Crystal record: YMo2Fe10 (Immm)

The starting structure is Materials Project mp-1216230.

Method
VASP relaxed the atoms and the lattice in PBE, with PBE PAW potentials (Fe_pv, Y_sv, Mo_pv), a 520 eV cutoff, Gaussian smearing of 0.1 eV and 6×6×6 k-points along the computed cell's own vectors. The spins are collinear and spin–orbit coupling is left out, so no moment has an orbital part. An atom's moment is the part within a sphere round it, so the atoms' moments needn't add up to the cell's. In a test, such moments on V to Ni lay typically 0.2 to 0.4 μB from measured ordered moments. In a test, a search of spin orders like the one below ended with antiparallel spins for three in four known antiferromagnets, and with parallel ones for seven in eight ferromagnets.

Computing times, on virtual CPUs of a shared server
Method | k-points | Work | Runs | Total CPU time
PBE (VASP) | 6×6×6 | 1 cell of 13 atoms, relaxed | 6 | 24 h
A total includes any relaxation, mostly from another method's geometry, and further runs for band edges, spin states, other properties or references, whose cells and meshes can differ.

The PBE formation energy is against the pure elements, each relaxed by the same method, and has no fitted corrections. In a test on known compounds, such values lay typically 0.05 eV per atom from measured enthalpies, and over 0.18 in one case of ten. It doesn't show whether the crystal is stable against other compounds.

Results
Property | Method and value
Net spin moment of the 13-atom cell | PBE gives 18.19 μB
Formation energy | PBE gives −0.011 eV/atom
Volume | PBE gives 13.25 Å³ per atom

In PBE the state given has antiparallel spins that don't cancel, and no gap or one of under 0.1 eV. Its spins started with sizes of 3 μB on Fe. The crystal was first relaxed from a start with parallel spins, and two other patterns of signs were then tried at that geometry. The first state is the one given. The nearest other had antiparallel spins that don't cancel, with a net moment of 14.13 μB for this cell, and lay 52 meV per atom of Fe above it. An order that wasn't tried may lie lower. The relaxation kept the symmetry of the atoms and their starting spins. Any distortions of under 0.02 Å were then averaged out.

Structure
The crystal is orthorhombic (Immm). Its 13-atom cell in JSON:
{"lattice_angstrom": [[-2.3596, 4.256, 4.2872], [2.3596, -4.256, 4.2872], [2.3596, 4.256, -4.2872]], "species": ["Fe", "Fe", "Fe", "Fe", "Fe", "Fe", "Fe", "Fe", "Fe", "Fe", "Y", "Mo", "Mo"], "fractional": [[0.0, 0.0, 0.5], [0.0, 0.5, 0.0], [0.5, 0.5, 0.5], [0.5, 0.0, 0.0], [0.2197, 0.5, 0.7197], [0.7803, 0.5, 0.2803], [0.2277, 0.7277, 0.5], [0.7723, 0.2723, 0.5], [0.6419, 0.0, 0.6419], [0.3581, 0.0, 0.3581], [0.0, 0.0, 0.0], [0.6421, 0.6421, 0.0], [0.3579, 0.3579, 0.0]]}

Spin moments in μB, in the same order of atoms:
PBE: 1.70 1.70 1.70 1.70 2.11 2.11 1.94 1.94 2.47 2.47 −0.28 −0.51 −0.51

Experiment
The measured saturation moment per atom is 0.9692 μB at 5 K (Ayres de Campos et al., 1999; on samples of about this composition whose sites are disordered; it includes the orbital moment), while PBE gives 1.40 μB. The measured ordered moment of Fe is 1.8 μB at 6 K (Ayres de Campos et al., 1999; on samples of about this composition whose sites are disordered; it includes the orbital moment), while PBE gives 2.47 μB.